Orthorhombic Sr2Mn3Ge5 from first principles

The starting structure is that of Pr2Co3Ge5 (Ibam), with Co replaced by Mn, and Pr replaced by Sr.

Method
VASP relaxed the atoms and the lattice in PBE, with PBE PAW potentials (Mn_pv, Ge_d, Sr_sv), a 520 eV cutoff, Gaussian smearing of 0.1 eV and 5×5×5 k-points along the computed cell's own vectors. The spins are collinear and spin–orbit coupling is left out, so no moment has an orbital part. An atom's moment is the part within a sphere round it, so the atoms' moments needn't add up to the cell's. In a test, such moments on V to Ni lay typically 0.2 to 0.4 μB from measured ordered moments. In a test, a search of spin orders like the one below ended with antiparallel spins for three in four known antiferromagnets, and with parallel ones for seven in eight ferromagnets.

Computing times, on virtual CPUs of a shared server
Method | k-points | Work | Runs | Total CPU time
PBE (VASP) | 5×5×5 | 1 cell of 20 atoms, relaxed | 5 | 9.4 h
A total includes any relaxation, mostly from another method's geometry, and further runs for band edges, spin states, other properties or references, whose cells and meshes can differ.

The PBE formation energy is against the pure elements, each relaxed by the same method, and has no fitted corrections. In a test on known compounds, such values lay typically 0.05 eV per atom from measured enthalpies, and over 0.18 in one case of ten. It doesn't show whether the crystal is stable against other compounds.

Results
Net spin moment of the 20-atom cell: PBE gives 18.46 μB
Formation energy: PBE gives −0.241 eV/atom
Volume: PBE gives 19.94 Å³ per atom

In PBE the state given has parallel spins, and no gap or one of under 0.1 eV. Its spins started with sizes of 4 μB on Mn. The crystal was first relaxed from a start with parallel spins, and two other patterns of signs were then tried at that geometry. The first state is the one given. The nearest other had antiparallel spins that cancel, and lay within 1 meV per atom of Mn of it, above or below. So small a difference leaves the true order open. The relaxation kept the symmetry of the atoms and their starting spins. Any distortions of under 0.02 Å were then averaged out.

Structure
The crystal is orthorhombic, Ibam (No. 72), with a = 10.322 Å, b = 12.627 Å, c = 6.119 Å. These and the sites are of the conventional cell, and the computed one has 20 atoms.

Element | Site | Position | Spin moment in PBE (μB)
Mn | 8j | 0.0917, 0.3644, 0 | 2.99
Mn | 4a | 0, 0, 1/4 | 3.23
Ge | 8g | 0, 0.2213, 1/4 | −0.07
Ge | 8j | 0.3369, 0.4010, 0 | −0.09
Ge | 4b | 0, 1/2, 1/4 | −0.12
Sr | 8j | 0.2635, 0.1367, 0 | 0.00